Monoclinic Ca2Mg4PBi3 from first principles

This crystal was built from Ca2Mg4AsBi3 (Cm; itself made from CaMg2Bi2 by substitution) by replacing As by P.

How was it computed?
We optimised the atoms and lattice with plane-wave PBE in VASP, keeping the symmetry. We then ran the hybrid HSE06@PBE (GPAW) on the result. For comparison we relaxed it with the machine-learned potential PET-MAD-S 1.6+D3(BJ).

Computing times, on virtual CPUs of a shared server
Method | k-points | One run
PBE (VASP) | 6×4×6 | not given
HSE06@PBE (GPAW) | 3×2×3 | 5.3 min on 4 CPUs
PET-MAD-S 1.6+D3(BJ) | n/a | under 1 s on 1 CPU
One run is the wall time to compute the 10-atom cell from scratch, at fixed geometry with those k-points, plus any analysis of its bands, orbitals and charges, which differs between methods.

Spin-orbit coupling is left out of the properties listed below, though the crystal holds Bi. The formation energy's elemental references include orthorhombic P.

Where are the atoms?
The crystal is monoclinic (Cm). Its primitive cell in POSCAR format:
Ca2Mg4PBi3
1.0
0 4.6543 0
-8.0567 0 0.0104
3.9952 -2.3271 7.5456
Mg Ca P Bi
4 2 1 3
Direct
0.688 0.0278 0.376
0.3207 0.9652 0.6415
0.193 0.519 0.3861
0.8182 0.5023 0.6363
0.9948 0.9791 0.9897
0.4934 0.5162 0.9868
0.3704 0.7009 0.7408
0.1224 0.7851 0.2448
0.8821 0.2144 0.7641
0.617 0.2898 0.234

What is known of its stability?
At 0 K, PET-MAD-S 1.6+D3(BJ) finds no imaginary vibration in a supercell of 80 atoms.

What does the calculation predict?
Property | PBE | HSE06@PBE | PET-MAD-S 1.6+D3(BJ)
Band gap (eV) | 0.46 | 1.07 | n/a
Formation energy (eV/atom) | −0.617 | n/a | −0.782
Volume per atom (Å³) | 28.31 | n/a | 27.28
Bulk modulus (GPa) | n/a | n/a | 40

In PBE the gap is direct; the valence edge is mainly Bi p; the conduction edge is mainly P s, Mg s and Bi s.